Relaxed structures: Mg2ZnO3

A uniaxial stress strained Mg2ZnO3 along [0001]. Positive strain is tensile. Indices refer to the conventional cell of the ordered crystal (P-3m1). On the cubic axes of the simpler crystal in which Mg and Zn aren't told apart, [0001] is of the type <111>. The atoms and the rest of the lattice relaxed, so that the only stress is the imposed one.

Mg2ZnO3 (P-3m1), -0.5% uniaxial strain along [0001], relaxed in PBEsol (VASP):
{"group": "P-3m1", "cell": {"a": 3.0, "c": 7.272}, "sites": [["Mg", "2d", "1/3", "2/3", 0.3339], ["O", "1b", 0, 0, 0.5], ["O", "2d", "1/3", "2/3", 0.8281], ["Zn", "1a", 0, 0, 0]]}

Mg2ZnO3 (P-3m1), -1% uniaxial strain along [0001], relaxed in PBEsol (VASP):
{"group": "P-3m1", "cell": {"a": 3.003, "c": 7.235}, "sites": [["Mg", "2d", "1/3", "2/3", 0.3338], ["O", "1b", 0, 0, 0.5], ["O", "2d", "1/3", "2/3", 0.8282], ["Zn", "1a", 0, 0, 0]]}

Mg2ZnO3 (P-3m1), -1.5% uniaxial strain along [0001], relaxed in PBEsol (VASP):
{"group": "P-3m1", "cell": {"a": 3.006, "c": 7.199}, "sites": [["Mg", "2d", "1/3", "2/3", 0.3338], ["O", "1b", 0, 0, 0.5], ["O", "2d", "1/3", "2/3", 0.8283], ["Zn", "1a", 0, 0, 0]]}

Mg2ZnO3 (P-3m1), -1.5% uniaxial strain along [0001], other dimensions held, relaxed in PBEsol (VASP):
{"group": "P-3m1", "cell": {"a": 2.997, "c": 7.199}, "sites": [["Mg", "2d", "1/3", "2/3", 0.3338], ["O", "1b", 0, 0, 0.5], ["O", "2d", "1/3", "2/3", 0.8281], ["Zn", "1a", 0, 0, 0]]}
